Relaxed structures from a DFT study of Cu on Hf's site in HfO2 (Pca21)

They can include metastable forms and reference structures, such as a clean host or a free molecule. Learned potentials proposed many of the starting structures, and made any amorphous part.

A periodic cell (CuHf31O64, charge -3), relaxed in DD-RSH-CAM:
96
Lattice="10.4923 0 0 5.2462 -10.0601 0 5.2462 0 -10.1175" pbc="T T T"
Hf 15.913 -3.869 -10.089
Hf 10.636 -3.838 -10.116
Hf 13.296 -1.158 -10.101
Cu 10.655 -8.656 -9.927
O 14.51 -9.889 -8.868
O 9.274 -4.845 -8.857
O 11.852 -0.207 -8.875
O 19.667 -9.926 -8.822
O 11.894 -5.227 -8.846
O 17.142 -5.224 -8.837
O 14.528 -4.865 -8.843
O 6.701 -0.278 -8.758
O 16.45 -7.901 -8.31
O 8.569 -7.185 -8.286
O 13.829 -7.234 -8.338
O 5.945 -2.872 -8.297
O 11.212 -2.865 -8.312
O 8.603 -2.213 -8.312
O 13.844 -2.23 -8.321
O 11.217 -7.892 -7.949
Hf 12.907 -8.903 -7.579
Hf 18.216 -8.915 -7.633
Hf 15.569 -6.22 -7.591
Hf 7.689 -3.858 -7.585
Hf 12.947 -3.868 -7.579
Hf 10.306 -1.182 -7.61
Hf 5.085 -1.121 -7.632
Hf 10.31 -6.211 -7.549
O 11.724 -0.194 -6.365
O 9.096 -9.855 -6.311
O 14.338 -9.9 -6.342
O 6.432 -5.21 -6.316
O 11.695 -5.207 -6.298
O 14.318 -4.856 -6.322
O 9.056 -4.849 -6.308
O 6.455 -0.204 -6.275
O 7.178 -7.883 -5.812
O 15.037 -7.209 -5.809
O 7.167 -2.855 -5.785
O 12.415 -2.854 -5.776
O 4.54 -2.174 -5.794
O 9.795 -2.184 -5.8
O 12.476 -7.938 -5.654
O 9.798 -7.166 -5.706
Hf 15.931 -8.898 -5.089
Hf 13.306 -1.165 -5.057
Hf 10.681 -8.87 -5.05
Hf 8.034 -6.223 -5.029
Hf 13.301 -6.213 -5.032
Hf 5.418 -3.844 -5.048
Hf 10.666 -3.84 -5.026
Hf 8.053 -1.173 -5.046
O 11.914 -0.148 -3.857
O 9.311 -9.898 -3.8
O 14.562 -9.876 -3.828
O 6.705 -5.165 -3.797
O 11.929 -5.201 -3.78
O 9.312 -4.855 -3.783
O 14.556 -4.863 -3.791
O 6.688 -0.182 -3.77
O 5.968 -7.849 -3.334
O 8.593 -7.212 -3.259
O 13.823 -7.206 -3.266
O 5.955 -2.83 -3.264
O 3.333 -2.179 -3.264
O 8.598 -2.21 -3.304
O 11.191 -7.891 -3.225
O 11.204 -2.843 -3.244
Hf 7.647 -8.88 -2.478
Hf 12.96 -8.887 -2.505
Hf 5.07 -6.244 -2.474
Hf 10.322 -6.215 -2.515
Hf 7.705 -3.837 -2.515
Hf 12.942 -3.837 -2.502
Hf 5.079 -1.155 -2.513
Hf 10.334 -1.132 -2.468
O 14.187 -10.048 -1.382
O 1.357 -0.338 -1.363
O 9.101 -9.829 -1.263
O 6.433 -5.163 -1.267
O 11.704 -5.222 -1.262
O 9.062 -4.853 -1.266
O 3.828 -4.768 -1.262
O 6.403 -0.161 -1.262
O 7.208 -7.794 -0.838
O 4.446 -7.124 -0.808
O 12.396 -7.904 -0.71
O 9.815 -7.168 -0.706
O 1.921 -2.899 -0.678
O 7.136 -2.833 -0.74
O 9.786 -2.216 -0.721
O 4.52 -2.149 -0.728
Hf 10.637 -8.884 -0.002
Hf 8.015 -6.222 -0.004
Hf 13.325 -6.227 -0.002
Hf 2.738 -1.13 -0.009
